Relaxed structures: MgHg2STe2

Hydrostatic pressure was applied to MgHg2STe2. The atoms and the lattice relaxed at each pressure.

MgHg2STe2 (Cm), relaxed in HSE06:
{"group": "Cm", "cell": {"a": 14.753, "b": 4.478, "c": 6.25, "beta": 114.87}, "sites": [["Hg", "2a", 0.1528, 0.5, 0.6422], ["Hg", "2a", 0.4971, 0.5, 0.0209], ["Mg", "2a", 0.3513, 0, 0.3337], ["S", "2a", 0.4975, 0, 0.248], ["Te", "2a", 0.1681, 0, 0.928], ["Te", "2a", 0.3332, 0.5, 0.5773]]}

MgHg2STe2 (Cm), relaxed in PBEsol:
{"group": "Cm", "cell": {"a": 14.67, "b": 4.45, "c": 6.195, "beta": 114.91}, "sites": [["Hg", "2a", 0.1521, 0.5, 0.6423], ["Hg", "2a", 0.4968, 0.5, 0.0215], ["Mg", "2a", 0.3524, 0, 0.3344], ["S", "2a", 0.4985, 0, 0.2458], ["Te", "2a", 0.1679, 0, 0.9284], ["Te", "2a", 0.3323, 0.5, 0.5776]]}

MgHg2STe2 (Cm), at 0.5 GPa, relaxed in HSE06:
{"group": "Cm", "cell": {"a": 14.701, "b": 4.462, "c": 6.226, "beta": 114.87}, "sites": [["Hg", "2a", 0.1529, 0.5, 0.6421], ["Hg", "2a", 0.497, 0.5, 0.0212], ["Mg", "2a", 0.3513, 0, 0.3336], ["S", "2a", 0.4975, 0, 0.2477], ["Te", "2a", 0.1682, 0, 0.9285], ["Te", "2a", 0.3332, 0.5, 0.577]]}

MgHg2STe2 (Cm), at 0.5 GPa, relaxed in PBEsol:
{"group": "Cm", "cell": {"a": 14.62, "b": 4.435, "c": 6.17, "beta": 114.9}, "sites": [["Hg", "2a", 0.1521, 0.5, 0.6425], ["Hg", "2a", 0.4966, 0.5, 0.0214], ["Mg", "2a", 0.3525, 0, 0.3344], ["S", "2a", 0.4986, 0, 0.2455], ["Te", "2a", 0.168, 0, 0.9291], ["Te", "2a", 0.3322, 0.5, 0.5771]]}

MgHg2STe2 (Cm), at 0.5 GPa, relaxed in r2SCAN:
{"group": "Cm", "cell": {"a": 14.701, "b": 4.475, "c": 6.217, "beta": 114.74}, "sites": [["Hg", "2a", 0.1523, 0.5, 0.6416], ["Hg", "2a", 0.4971, 0.5, 0.0215], ["Mg", "2a", 0.3515, 0, 0.3346], ["S", "2a", 0.4971, 0, 0.2469], ["Te", "2a", 0.1688, 0, 0.9293], ["Te", "2a", 0.3333, 0.5, 0.5762]]}

MgHg2STe2 (Cm), at 1 GPa, relaxed in HSE06:
{"group": "Cm", "cell": {"a": 14.651, "b": 4.446, "c": 6.202, "beta": 114.86}, "sites": [["Hg", "2a", 0.1529, 0.5, 0.6422], ["Hg", "2a", 0.4969, 0.5, 0.0214], ["Mg", "2a", 0.3513, 0, 0.3335], ["S", "2a", 0.4975, 0, 0.2473], ["Te", "2a", 0.1683, 0, 0.929], ["Te", "2a", 0.3331, 0.5, 0.5766]]}

MgHg2STe2 (Cm), at 1 GPa, relaxed in PBEsol:
{"group": "Cm", "cell": {"a": 14.571, "b": 4.42, "c": 6.146, "beta": 114.9}, "sites": [["Hg", "2a", 0.152, 0.5, 0.6427], ["Hg", "2a", 0.4964, 0.5, 0.0213], ["Mg", "2a", 0.3527, 0, 0.3346], ["S", "2a", 0.4986, 0, 0.245], ["Te", "2a", 0.1682, 0, 0.9299], ["Te", "2a", 0.332, 0.5, 0.5765]]}

MgHg2STe2 (Cm), at 1 GPa, relaxed in r2SCAN:
{"group": "Cm", "cell": {"a": 14.65, "b": 4.46, "c": 6.193, "beta": 114.73}, "sites": [["Hg", "2a", 0.1523, 0.5, 0.6416], ["Hg", "2a", 0.497, 0.5, 0.0217], ["Mg", "2a", 0.3516, 0, 0.3346], ["S", "2a", 0.4971, 0, 0.2465], ["Te", "2a", 0.1689, 0, 0.9298], ["Te", "2a", 0.3332, 0.5, 0.5759]]}

MgHg2STe2 (Cm), at 1.5 GPa, relaxed in HSE06:
{"group": "Cm", "cell": {"a": 14.604, "b": 4.431, "c": 6.18, "beta": 114.86}, "sites": [["Hg", "2a", 0.1529, 0.5, 0.6422], ["Hg", "2a", 0.4968, 0.5, 0.0216], ["Mg", "2a", 0.3514, 0, 0.3336], ["S", "2a", 0.4975, 0, 0.247], ["Te", "2a", 0.1684, 0, 0.9295], ["Te", "2a", 0.333, 0.5, 0.5763]]}

MgHg2STe2 (Cm), at 1.5 GPa, relaxed in PBEsol:
{"group": "Cm", "cell": {"a": 14.524, "b": 4.406, "c": 6.122, "beta": 114.89}, "sites": [["Hg", "2a", 0.1518, 0.5, 0.6428], ["Hg", "2a", 0.4963, 0.5, 0.0211], ["Mg", "2a", 0.353, 0, 0.335], ["S", "2a", 0.4987, 0, 0.2445], ["Te", "2a", 0.1685, 0, 0.9307], ["Te", "2a", 0.3318, 0.5, 0.5759]]}

MgHg2STe2 (Cm), at 1.5 GPa, relaxed in r2SCAN:
{"group": "Cm", "cell": {"a": 14.602, "b": 4.445, "c": 6.169, "beta": 114.71}, "sites": [["Hg", "2a", 0.1522, 0.5, 0.6416], ["Hg", "2a", 0.4969, 0.5, 0.0218], ["Mg", "2a", 0.3516, 0, 0.3346], ["S", "2a", 0.4971, 0, 0.2461], ["Te", "2a", 0.1691, 0, 0.9303], ["Te", "2a", 0.3331, 0.5, 0.5756]]}

MgHg2STe2 (Cm), at 2 GPa, relaxed in HSE06:
{"group": "Cm", "cell": {"a": 14.558, "b": 4.417, "c": 6.158, "beta": 114.85}, "sites": [["Hg", "2a", 0.1528, 0.5, 0.6422], ["Hg", "2a", 0.4967, 0.5, 0.0216], ["Mg", "2a", 0.3515, 0, 0.3336], ["S", "2a", 0.4975, 0, 0.2466], ["Te", "2a", 0.1686, 0, 0.93], ["Te", "2a", 0.3329, 0.5, 0.5759]]}

MgHg2STe2 (Cm), at 2 GPa, relaxed in PBEsol:
{"group": "Cm", "cell": {"a": 14.48, "b": 4.393, "c": 6.099, "beta": 114.89}, "sites": [["Hg", "2a", 0.1516, 0.5, 0.6431], ["Hg", "2a", 0.4961, 0.5, 0.0208], ["Mg", "2a", 0.3533, 0, 0.3353], ["S", "2a", 0.4988, 0, 0.244], ["Te", "2a", 0.1687, 0, 0.9316], ["Te", "2a", 0.3315, 0.5, 0.5753]]}

MgHg2STe2 (Cm), at 2 GPa, relaxed in r2SCAN:
{"group": "Cm", "cell": {"a": 14.556, "b": 4.432, "c": 6.146, "beta": 114.7}, "sites": [["Hg", "2a", 0.1521, 0.5, 0.6417], ["Hg", "2a", 0.4967, 0.5, 0.0219], ["Mg", "2a", 0.3517, 0, 0.3347], ["S", "2a", 0.4972, 0, 0.2457], ["Te", "2a", 0.1692, 0, 0.9308], ["Te", "2a", 0.333, 0.5, 0.5752]]}
